Orthorhombic FePtCuZn from first principles

This crystal was modelled from CoPtCuZn (Pmm2; itself made from NiPt by substitution) by replacing Co by Fe.

How was it computed?
The geometry is from LDA (VASP, 500 eV cutoff) under symmetry constraints. Values from the machine-learned potential PET-OMat-S follow a separate relaxation.

Computing times, on virtual CPUs of a shared server
Method | k-points | One run
LDA (VASP) | 14×11×7 | 5 min on 1 CPU
PET-OMat-S | n/a | under 1 s on 1 CPU
One run is the wall time to compute the 4-atom cell from scratch, at fixed geometry with those k-points, plus any analysis of its bands, orbitals and charges, which differs between methods.

The density of states is a broadened average over interpolated bands, and can be 20% or more from the value at the Fermi level itself. The Fermi velocity is from interpolated bands, which at times puts it 10 to 20% too low. Bulk FePtCuZn was computed with parallel spins. At its relaxed geometry under LDA, the lower of two antiparallel starts ends about 30 meV per magnetic atom lower, so the moment, gap and stability given are not the ground state's.

Where are the atoms?
The crystal is orthorhombic (Pmm2). Its primitive cell in POSCAR format:
FePtCuZn
1.0
2.6405 0 0
0 0 -3.5973
0 5.2351 0
Fe Cu Zn Pt
1 1 1 1
Direct
0.5 0.5 0.7544
0.5 0.5 0.2629
0 0 0.4929
0 0 0.9899

What is known of its stability?
At 0 K, PET-OMat-S finds no imaginary vibration in a supercell of 64 atoms.

What does the calculation predict?
Property | LDA | PET-OMat-S
Formation energy (eV/atom) | −0.108 | −0.140
Spin moment per atom (μB) | 0.60 | n/a
Volume per atom (Å³) | 12.43 | 13.47
Bulk modulus (GPa) | n/a | 137
Density of states at E_F (states/eV per atom) | 0.62 | n/a
Mean Fermi velocity (10⁵ m/s) | 3.7 | n/a

It has no band gap in LDA.